Relaxed structures: MoWS2Se2

In MoWS2Se2, one Se atom in 8 (next to 3 Mo) was replaced by N, As or Te. All runs used one cell of 24 atoms, in which the atoms and the lattice relaxed.

N substituting for Se (next to 3 Mo) in MoWS2Se2 (P3m1), 1 in 8, relaxed in PBE+D3(BJ) (VASP):
{"group": "P3m1", "cell": {"a": 6.39, "c": 12.386}, "sites": [["Mo", "1b", "1/3", "2/3", 0.7544], ["Mo", "3d", 0.3135, 0.1568, 0.7558], ["N", "1a", 0, 0, 0.6759], ["S", "1a", 0, 0, 0.893], ["S", "1b", "1/3", "2/3", 0.1141], ["S", "3d", 0.3346, 0.1673, 0.1142], ["S", "3d", 0.5008, 0.0017, 0.8767], ["Se", "1b", "1/3", "2/3", 0.3787], ["Se", "3d", 0.3317, 0.1659, 0.3786], ["Se", "3d", 0.501, 0.002, 0.6175], ["W", "1a", 0, 0, 0.2381], ["W", "3d", 0.5, 0, 0.2392]]}

As substituting for Se (next to 3 Mo) in MoWS2Se2 (P3m1), 1 in 8, relaxed in PBE+D3(BJ) (VASP):
{"group": "P3m1", "cell": {"a": 6.448, "c": 12.272}, "sites": [["As", "1a", 0, 0, 0.619], ["Mo", "1b", "1/3", "2/3", 0.7606], ["Mo", "3d", 0.3323, 0.1661, 0.7618], ["S", "1a", 0, 0, 0.8837], ["S", "1b", "1/3", "2/3", 0.1148], ["S", "3d", 0.0024, 0.5012, 0.8834], ["S", "3d", "1/3", "1/6", 0.1146], ["Se", "1b", "1/3", "2/3", 0.3794], ["Se", "3d", 0.3328, 0.1664, 0.3798], ["Se", "3d", 0.5003, 0.0006, 0.6222], ["W", "1a", 0, 0, 0.2394], ["W", "3d", 0.5002, 0.0003, 0.2393]]}

Te substituting for Se (next to 3 Mo) in MoWS2Se2 (P3m1), 1 in 8, relaxed in PBE+D3(BJ) (VASP):
{"group": "P3m1", "cell": {"a": 6.451, "c": 12.557}, "sites": [["Mo", "1b", "1/3", "2/3", 0.7627], ["Mo", "3d", 0.3365, 0.1683, 0.7636], ["S", "1a", 0, 0, 0.883], ["S", "1b", "1/3", "2/3", 0.1157], ["S", "3d", 0.0013, 0.5007, 0.8851], ["S", "3d", 0.3329, 0.1664, 0.116], ["Se", "1b", "1/3", "2/3", 0.3756], ["Se", "3d", 0.3349, 0.1674, 0.375], ["Se", "3d", 0.5001, 0.0002, 0.6269], ["Te", "1a", 0, 0, 0.61], ["W", "1a", 0, 0, 0.2389], ["W", "3d", 0.0004, 0.5002, 0.2382]]}
